Relaxed structures: LiVPO5

The crystal structure of LiVPO5 was changed from Pnma to C2/m or Aem2. The composition was held, and the atoms and the lattice relaxed within each structure's symmetry.

LiVPO5 (C2/m), spin-polarized, unstable to distortion according to a learned potential, relaxed in r2SCAN (VASP):
{"group": "C2/m", "cell": {"a": 14.528, "b": 5.827, "c": 5.041, "beta": 101.21}, "sites": [["Li", "4i", 0.1331, 0, 0.5552], ["O", "4i", 0.052, 0, 0.8232], ["O", "4i", 0.083, 0.5, 0.9276], ["O", "4i", 0.2427, 0.5, 0.2797], ["O", "8j", 0.094, 0.2804, 0.3273], ["P", "4i", 0.1402, 0.5, 0.231], ["V", "4g", 0, 0.2215, 0]]}

LiVPO5 (C2/m), spin-polarized, unstable to distortion according to a learned potential, relaxed in PBEsol (VASP):
{"group": "C2/m", "cell": {"a": 14.623, "b": 5.791, "c": 5.135, "beta": 101.91}, "sites": [["Li", "4i", 0.1327, 0, 0.5593], ["O", "4i", 0.0539, 0, 0.8317], ["O", "4i", 0.0819, 0.5, 0.9309], ["O", "4i", 0.2422, 0.5, 0.2851], ["O", "8j", 0.0927, 0.278, 0.3265], ["P", "4i", 0.1393, 0.5, 0.2331], ["V", "4g", 0, 0.2198, 0]]}

LiVPO5 (Aem2), spin-polarized, relaxed in r2SCAN (VASP):
{"group": "Aem2", "cell": {"a": 4.387, "b": 8.776, "c": 8.997}, "sites": [["Li", "4c", 0.0015, 0.25, 0.7449], ["O", "4c", 0.2174, 0.25, 0.4984], ["O", "8d", 0.2934, 0.1011, 0.1511], ["O", "8d", 0.2936, 0.1013, 0.8432], ["P", "4b", 0.5, 0, 0.2472], ["V", "4c", 0.4139, 0.25, 0.9971]]}

LiVPO5 (Aem2), spin-polarized, relaxed in PBEsol (VASP):
{"group": "Aem2", "cell": {"a": 4.433, "b": 8.761, "c": 8.98}, "sites": [["Li", "4c", 0.0014, 0.25, 0.248], ["O", "4c", 0.2214, 0.25, 0.4963], ["O", "8d", 0.293, 0.1015, 0.8438], ["O", "8d", 0.2932, 0.1016, 0.1501], ["P", "4b", 0.5, 0, 0.247], ["V", "4c", 0.415, 0.25, 0.9969]]}
